Relaxed structures: SiS2

In SiS2, one S atom in 36 was replaced by Se or Br. All runs used one cell of 54 atoms, in which the atoms and the lattice relaxed.

Se substituting for S in SiS2 (P-3m1), 1 in 36, relaxed in r2SCAN+D3(BJ):
{"group": "R3m", "cell": {"a": 9.841, "c": 35.171}, "sites": [["S", "3a", 0, 0, 0.2402], ["S", "3a", 0, 0, 0.4077], ["S", "3a", 0, 0, 0.5738], ["S", "3a", 0, 0, 0.7411], ["S", "3a", 0, 0, 0.907], ["S", "9b", 0.1107, 0.5553, 0.6481], ["S", "9b", 0.1108, 0.2217, 0.1484], ["S", "9b", 0.111, 0.222, 0.8156], ["S", "9b", 0.111, 0.222, 0.4822], ["S", "9b", 0.111, 0.5555, 0.3149], ["S", "9b", 0.111, 0.2221, 0.3148], ["S", "18c", 0.0002, 0.3334, 0.2403], ["S", "18c", 0.002, 0.3338, 0.4076], ["Se", "3a", 0, 0, 0.0695], ["Si", "9b", 0.2207, 0.4414, 0.7779], ["Si", "9b", 0.2221, 0.4441, 0.4449], ["Si", "9b", 0.2221, 0.111, 0.2775], ["Si", "9b", 0.2221, 0.4442, 0.6109], ["Si", "9b", 0.2222, 0.1111, 0.4449], ["Si", "9b", 0.2222, 0.1111, 0.611]]}

Se substituting for S in SiS2 (P-3m1), 1 in 36, relaxed in rVV10:
{"group": "R3m", "cell": {"a": 9.998, "c": 35.128}, "sites": [["S", "3a", 0, 0, 0.0738], ["S", "3a", 0, 0, 0.2399], ["S", "3a", 0, 0, 0.4071], ["S", "3a", 0, 0, 0.5731], ["S", "3a", 0, 0, 0.9063], ["S", "9b", 0.1105, 0.5553, 0.3153], ["S", "9b", 0.1109, 0.2218, 0.8156], ["S", "9b", 0.111, 0.222, 0.4828], ["S", "9b", 0.111, 0.5555, 0.9822], ["S", "9b", 0.111, 0.222, 0.1495], ["S", "9b", 0.111, 0.2221, 0.9821], ["S", "18c", 0.0002, 0.3335, 0.9064], ["S", "18c", 0.0021, 0.3339, 0.0737], ["Se", "3a", 0, 0, 0.7353], ["Si", "9b", 0.2206, 0.4411, 0.4446], ["Si", "9b", 0.222, 0.444, 0.1115], ["Si", "9b", 0.222, 0.111, 0.9442], ["Si", "9b", 0.2221, 0.4442, 0.2775], ["Si", "9b", 0.2222, 0.1111, 0.1116], ["Si", "9b", 0.2222, 0.1111, 0.2777]]}

Se substituting for S in SiS2 (P-3m1), 1 in 36, relaxed in r2SCAN+rVV10:
{"group": "R3m", "cell": {"a": 9.861, "c": 35.426}, "sites": [["S", "3a", 0, 0, 0.2404], ["S", "3a", 0, 0, 0.4079], ["S", "3a", 0, 0, 0.5739], ["S", "3a", 0, 0, 0.7413], ["S", "3a", 0, 0, 0.9072], ["S", "9b", 0.1107, 0.5554, 0.6479], ["S", "9b", 0.1108, 0.2217, 0.1482], ["S", "9b", 0.111, 0.222, 0.8154], ["S", "9b", 0.111, 0.222, 0.482], ["S", "9b", 0.111, 0.5555, 0.3147], ["S", "9b", 0.111, 0.2221, 0.3146], ["S", "18c", 0.0001, 0.3334, 0.2405], ["S", "18c", 0.0021, 0.3338, 0.4078], ["Se", "3a", 0, 0, 0.0698], ["Si", "9b", 0.2207, 0.4414, 0.7779], ["Si", "9b", 0.2221, 0.4441, 0.4449], ["Si", "9b", 0.2221, 0.111, 0.2775], ["Si", "9b", 0.2221, 0.4442, 0.6109], ["Si", "9b", 0.2222, 0.1111, 0.4449], ["Si", "9b", 0.2222, 0.1111, 0.611]]}

Br substituting for S in SiS2 (P-3m1), 1 in 36, relaxed in r2SCAN+D3(BJ):
{"group": "R3m", "cell": {"a": 9.857, "c": 35.272}, "sites": [["Br", "3a", 0, 0, 0.0658], ["S", "3a", 0, 0, 0.2402], ["S", "3a", 0, 0, 0.4072], ["S", "3a", 0, 0, 0.5738], ["S", "3a", 0, 0, 0.7423], ["S", "3a", 0, 0, 0.907], ["S", "9b", 0.1092, 0.2183, 0.1471], ["S", "9b", 0.1101, 0.2202, 0.8169], ["S", "9b", 0.1106, 0.5553, 0.6476], ["S", "9b", 0.1108, 0.2216, 0.4821], ["S", "9b", 0.1109, 0.5555, 0.3146], ["S", "9b", 0.1111, 0.2221, 0.3145], ["S", "18c", 0.0003, 0.3334, 0.2403], ["S", "18c", 0.0024, 0.3354, 0.408], ["Si", "9b", 0.215, 0.43, 0.7797], ["Si", "9b", 0.2208, 0.1104, 0.4446], ["Si", "9b", 0.2218, 0.4436, 0.4454], ["Si", "9b", 0.2219, 0.1109, 0.2773], ["Si", "9b", 0.222, 0.444, 0.6106], ["Si", "9b", 0.2221, 0.1111, 0.6108]]}

Br substituting for S in SiS2 (P-3m1), 1 in 36, relaxed in rVV10:
{"group": "R3m", "cell": {"a": 10.013, "c": 35.259}, "sites": [["Br", "3a", 0, 0, 0.0645], ["S", "3a", 0, 0, 0.2396], ["S", "3a", 0, 0, 0.4066], ["S", "3a", 0, 0, 0.5732], ["S", "3a", 0, 0, 0.7417], ["S", "3a", 0, 0, 0.9064], ["S", "9b", 0.1091, 0.2182, 0.1478], ["S", "9b", 0.1101, 0.2202, 0.8176], ["S", "9b", 0.1103, 0.5551, 0.6481], ["S", "9b", 0.1108, 0.2215, 0.4827], ["S", "9b", 0.1109, 0.5554, 0.3152], ["S", "9b", 0.111, 0.2221, 0.3151], ["S", "18c", 0.0005, 0.3335, 0.2396], ["S", "18c", 0.0024, 0.3356, 0.4074], ["Si", "9b", 0.2147, 0.4294, 0.78], ["Si", "9b", 0.2208, 0.1104, 0.4446], ["Si", "9b", 0.2217, 0.4433, 0.4454], ["Si", "9b", 0.2219, 0.111, 0.2772], ["Si", "9b", 0.222, 0.4439, 0.6106], ["Si", "9b", 0.2221, 0.1111, 0.6108]]}

Br substituting for S in SiS2 (P-3m1), 1 in 36, relaxed in r2SCAN+rVV10:
{"group": "R3m", "cell": {"a": 9.877, "c": 35.519}, "sites": [["Br", "3a", 0, 0, 0.0659], ["S", "3a", 0, 0, 0.2404], ["S", "3a", 0, 0, 0.4074], ["S", "3a", 0, 0, 0.574], ["S", "3a", 0, 0, 0.7424], ["S", "3a", 0, 0, 0.9072], ["S", "9b", 0.1091, 0.2183, 0.1469], ["S", "9b", 0.1101, 0.2203, 0.8167], ["S", "9b", 0.1107, 0.5553, 0.6474], ["S", "9b", 0.1108, 0.2216, 0.4819], ["S", "9b", 0.1109, 0.5555, 0.3144], ["S", "9b", 0.1111, 0.2221, 0.3143], ["S", "18c", 0.0003, 0.3334, 0.2405], ["S", "18c", 0.0024, 0.3354, 0.4082], ["Si", "9b", 0.215, 0.4299, 0.7797], ["Si", "9b", 0.2208, 0.1104, 0.4446], ["Si", "9b", 0.2218, 0.4436, 0.4454], ["Si", "9b", 0.2219, 0.111, 0.2773], ["Si", "9b", 0.222, 0.444, 0.6106], ["Si", "9b", 0.2221, 0.1111, 0.6108]]}
